Relaxed structures: MgZn5S3Se3

In MgZn5S3Se3, one Zn atom in 15 (site 4 of 5) was replaced by Al or Au. All runs used one cell of 36 atoms, in which the atoms and the lattice relaxed.

MgZn5S3Se3 (Cm), relaxed in PBEsol:
{"group": "Cm", "cell": {"a": 14.506, "b": 3.918, "c": 9.338, "beta": 105.5}, "sites": [["Mg", "2a", 0.2176, 0.5, 0.9517], ["S", "2a", 0.0152, 0.5, 0.1491], ["S", "2a", 0.0662, 0.5, 0.76], ["S", "2a", 0.2348, 0, 0.109], ["Se", "2a", 0.1782, 0, 0.4867], ["Se", "2a", 0.351, 0.5, 0.8199], ["Se", "2a", 0.4047, 0.5, 0.425], ["Zn", "2a", 0.0545, 0, 0.6192], ["Zn", "2a", 0.1075, 0, 0.219], ["Zn", "2a", 0.2792, 0.5, 0.5525], ["Zn", "2a", 0.3902, 0, 0.2664], ["Zn", "2a", 0.451, 0, 0.8913]]}

MgZn5S3Se3 (Cm), relaxed in r2SCAN+D3(BJ)-ATM:
{"group": "Cm", "cell": {"a": 14.532, "b": 3.924, "c": 9.349, "beta": 105.53}, "sites": [["Mg", "2a", 0.2178, 0.5, 0.9516], ["S", "2a", 0.0152, 0.5, 0.1493], ["S", "2a", 0.0667, 0.5, 0.761], ["S", "2a", 0.2347, 0, 0.1073], ["Se", "2a", 0.1783, 0, 0.4866], ["Se", "2a", 0.3507, 0.5, 0.8206], ["Se", "2a", 0.4045, 0.5, 0.4252], ["Zn", "2a", 0.0545, 0, 0.6191], ["Zn", "2a", 0.1077, 0, 0.2188], ["Zn", "2a", 0.2791, 0.5, 0.5529], ["Zn", "2a", 0.39, 0, 0.2664], ["Zn", "2a", 0.4509, 0, 0.8912]]}

Al substituting for Zn (site 4 of 5) in MgZn5S3Se3 (Cm), 1 in 15, relaxed in r2SCAN:
36
Lattice="7.2895 -5.9615 0.0265 7.2895 5.9615 0.0265 -2.4839 0 9.0572" pbc="T T T"
S 10.447 -1.985 1.004
S 3.161 0 0.986
S 10.447 1.985 1.004
S 7.128 -3.987 1.385
S 7.141 0 1.371
S 7.128 3.987 1.385
Zn 8.283 -1.984 1.957
Zn 1.012 0 1.959
Zn 8.283 1.984 1.957
Zn 5.001 -3.954 2.426
Zn 5.02 0 2.432
Zn 5.001 3.954 2.426
Se 4.861 -1.984 3.876
Se 12.091 0 3.936
Se 4.861 1.984 3.876
Se 8.716 -1.966 4.432
Se 1.384 0 4.401
Se 8.716 1.966 4.432
Zn 2.711 -1.957 5.032
Zn 2.711 1.957 5.032
Al 9.951 0 5.061
Zn 6.534 -1.978 5.663
Zn -0.729 0 5.657
Zn 6.534 1.978 5.663
S 6.391 -3.969 6.923
S 6.384 0 6.925
S 6.391 3.969 6.923
Se 3.082 -1.986 7.449
Se 10.376 0 7.442
Se 3.082 1.986 7.449
Zn 4.377 -3.945 8.107
Zn 4.353 0 8.098
Zn 4.377 3.945 8.107
Mg 0.812 -1.982 8.645
Mg 0.812 1.982 8.645
Mg 8.085 0 8.671

Al substituting for Zn (site 4 of 5) in MgZn5S3Se3 (Cm), 1 in 15, relaxed in PBEsol:
36
Lattice="7.2432 -5.9234 0.0321 7.2432 5.9234 0.0321 -2.461 0 9.0244" pbc="T T T"
S 10.378 -1.974 1.023
S 3.14 0 1.002
S 10.378 1.974 1.023
S 7.089 -3.959 1.383
S 7.101 0 1.37
S 7.089 3.959 1.383
Zn 8.231 -1.972 1.969
Zn 1.005 0 1.963
Zn 8.231 1.972 1.969
Zn 4.976 -3.936 2.415
Zn 4.996 0 2.427
Zn 4.976 3.936 2.415
Se 4.838 -1.974 3.859
Se 12.033 0 3.92
Se 4.838 1.974 3.859
Se 8.656 -1.966 4.419
Se 1.378 0 4.387
Se 8.656 1.966 4.419
Zn 2.701 -1.945 5.016
Zn 2.701 1.945 5.016
Al 9.893 0 5.059
Zn 6.495 -1.964 5.644
Zn -0.725 0 5.634
Zn 6.495 1.964 5.644
S 6.347 -3.941 6.893
S 6.344 0 6.897
S 6.347 3.941 6.893
Se 3.072 -1.971 7.42
Se 10.327 0 7.444
Se 3.072 1.971 7.42
Zn 4.354 -3.918 8.087
Zn 4.333 0 8.077
Zn 4.354 3.918 8.087
Mg 0.805 -1.967 8.615
Mg 0.805 1.967 8.615
Mg 8.035 0 8.652

Al substituting for Zn (site 4 of 5) in MgZn5S3Se3 (Cm), 1 in 15, relaxed in r2SCAN+D3(BJ)-ATM:
36
Lattice="7.2599 -5.9394 0.025 7.2599 5.9394 0.025 -2.4755 0 9.0126" pbc="T T T"
S 10.404 -1.978 0.998
S 3.148 0 0.981
S 10.404 1.978 0.998
S 7.099 -3.973 1.379
S 7.114 0 1.364
S 7.099 3.973 1.379
Zn 8.248 -1.977 1.946
Zn 1.009 0 1.948
Zn 8.248 1.977 1.946
Zn 4.981 -3.942 2.413
Zn 5.002 0 2.419
Zn 4.981 3.942 2.413
Se 4.842 -1.977 3.855
Se 12.045 0 3.914
Se 4.842 1.977 3.855
Se 8.679 -1.962 4.408
Se 1.377 0 4.379
Se 8.679 1.962 4.408
Zn 2.699 -1.95 5.003
Al 9.909 0 5.029
Zn 2.699 1.95 5.003
Zn 6.507 -1.971 5.636
Zn -0.725 0 5.632
Zn 6.507 1.971 5.636
S 6.362 -3.955 6.888
S 6.357 0 6.889
S 6.362 3.955 6.888
Se 3.067 -1.979 7.412
Se 10.33 0 7.404
Se 3.067 1.979 7.412
Zn 4.356 -3.932 8.066
Zn 4.334 0 8.056
Zn 4.356 3.932 8.066
Mg 0.806 -1.974 8.602
Mg 8.05 0 8.626
Mg 0.806 1.974 8.602

Au substituting for Zn (site 4 of 5) in MgZn5S3Se3 (Cm), 1 in 15, relaxed in r2SCAN:
36
Lattice="7.3447 -5.8786 -0.0055 7.3447 5.8786 -0.0055 -2.5428 0 9.0891" pbc="T T T"
S 10.514 -1.965 0.99
S 3.177 0 0.977
S 10.514 1.965 0.99
S 7.206 -3.909 1.338
S 7.172 0 1.35
S 7.206 3.909 1.338
Zn 8.374 -1.956 1.977
Zn 1.032 0 1.984
Zn 8.374 1.956 1.977
Zn 5.078 -3.916 2.384
Zn 5.042 0 2.423
Zn 5.078 3.916 2.384
Se 12.337 0 3.796
Se 4.842 -1.972 3.861
Se 4.842 1.972 3.861
Se 8.643 -2.011 4.401
Se 1.406 0 4.418
Se 8.643 2.011 4.401
Zn 2.704 -1.981 5.028
Au 10.103 0 4.971
Zn 2.704 1.981 5.028
Zn 6.53 -1.969 5.632
Zn -0.745 0 5.621
Zn 6.53 1.969 5.632
S 6.384 -3.931 6.922
S 6.377 0 6.923
S 6.384 3.931 6.922
Se 3.059 -1.97 7.45
Se 3.059 1.97 7.45
Se 10.392 0 7.555
Zn 4.365 -3.933 8.098
Zn 4.35 0 8.094
Zn 4.365 3.933 8.098
Mg 0.781 -1.965 8.646
Mg 0.781 1.965 8.646
Mg 8.109 0 8.663

Au substituting for Zn (site 4 of 5) in MgZn5S3Se3 (Cm), 1 in 15, relaxed in PBEsol:
36
Lattice="7.2996 -5.8424 -0.0053 7.2996 5.8424 -0.0053 -2.527 0 9.0468" pbc="T T T"
S 10.447 -1.954 1.001
S 3.155 0 0.987
S 10.447 1.954 1.001
S 7.162 -3.887 1.331
S 7.13 0 1.34
S 7.162 3.887 1.331
Zn 8.318 -1.944 1.973
Zn 1.021 0 1.977
Zn 8.318 1.944 1.973
Zn 5.051 -3.895 2.37
Zn 5.017 0 2.407
Zn 5.051 3.895 2.37
Se 4.818 -1.961 3.839
Se 12.246 0 3.783
Se 4.818 1.961 3.839
Se 8.596 -1.991 4.382
Se 1.395 0 4.397
Se 8.596 1.991 4.382
Zn 2.691 -1.969 4.998
Au 10.04 0 4.979
Zn 2.691 1.969 4.998
Zn 6.493 -1.959 5.603
Zn -0.743 0 5.59
Zn 6.493 1.959 5.603
S 6.34 -3.907 6.88
S 6.333 0 6.878
S 6.34 3.907 6.88
Se 3.045 -1.959 7.407
Se 3.045 1.959 7.407
Se 10.331 0 7.519
Zn 4.344 -3.906 8.063
Zn 4.327 0 8.055
Zn 4.344 3.906 8.063
Mg 0.773 -1.953 8.605
Mg 8.05 0 8.626
Mg 0.773 1.953 8.605

Au substituting for Zn (site 4 of 5) in MgZn5S3Se3 (Cm), 1 in 15, relaxed in r2SCAN+D3(BJ)-ATM:
36
Lattice="7.3175 -5.8533 -0.0069 7.3175 5.8533 -0.0069 -2.5351 0 9.0529" pbc="T T T"
S 10.474 -1.956 0.985
S 3.165 0 0.973
S 10.474 1.956 0.985
S 7.181 -3.892 1.331
S 7.145 0 1.344
S 7.181 3.892 1.331
Zn 8.343 -1.946 1.968
Zn 1.027 0 1.976
Zn 8.343 1.946 1.968
Zn 5.061 -3.899 2.37
Zn 5.024 0 2.411
Zn 5.061 3.899 2.37
Se 4.824 -1.964 3.844
Se 12.295 0 3.778
Se 4.824 1.964 3.844
Se 8.608 -2.002 4.383
Se 1.402 0 4.4
Se 8.608 2.002 4.383
Au 10.068 0 4.946
Zn 2.695 -1.973 5.007
Zn 2.695 1.973 5.007
Zn 6.504 -1.961 5.609
Zn -0.739 0 5.6
Zn 6.504 1.961 5.609
S 6.359 -3.914 6.894
S 6.35 0 6.894
S 6.359 3.914 6.894
Se 3.043 -1.962 7.421
Se 3.043 1.962 7.421
Se 10.348 0 7.523
Zn 4.348 -3.916 8.064
Zn 4.331 0 8.062
Zn 4.348 3.916 8.064
Mg 0.775 -1.957 8.611
Mg 8.075 0 8.626
Mg 0.775 1.957 8.611

Au substituting for Zn (site 4 of 5) in MgZn5S3Se3 (Cm), 1 in 15, relaxed in HSE06:
36
Lattice="7.3909 -5.8852 0.0183 7.3909 5.8852 0.0183 -2.5293 0 9.1526" pbc="T T T"
S 10.596 -1.96 1.023
S 3.209 0 0.986
S 10.596 1.96 1.023
S 7.257 -3.916 1.375
S 7.212 0 1.367
S 7.257 3.916 1.375
Zn 8.432 -1.952 1.997
Zn 1.052 0 2.001
Zn 8.432 1.952 1.997
Zn 5.112 -3.933 2.427
Zn 5.112 3.933 2.427
Zn 5.072 0 2.458
Se 4.886 -1.977 3.914
Se 12.414 0 3.904
Se 4.886 1.977 3.914
Se 8.7 -1.99 4.44
Se 8.7 1.99 4.44
Se 1.43 0 4.452
Zn 2.735 -2 5.081
Au 10.149 0 5.061
Zn 2.735 2 5.081
Zn 6.579 -1.966 5.701
Zn -0.729 0 5.67
Zn 6.579 1.966 5.701
S 6.467 -3.929 7.014
S 6.449 0 7.015
S 6.467 3.929 7.014
Se 3.097 -1.98 7.514
Se 3.097 1.98 7.514
Se 10.497 0 7.639
Zn 4.425 -3.939 8.187
Zn 4.391 0 8.163
Zn 4.425 3.939 8.187
Mg 0.818 -1.971 8.718
Mg 8.208 0 8.743
Mg 0.818 1.971 8.718
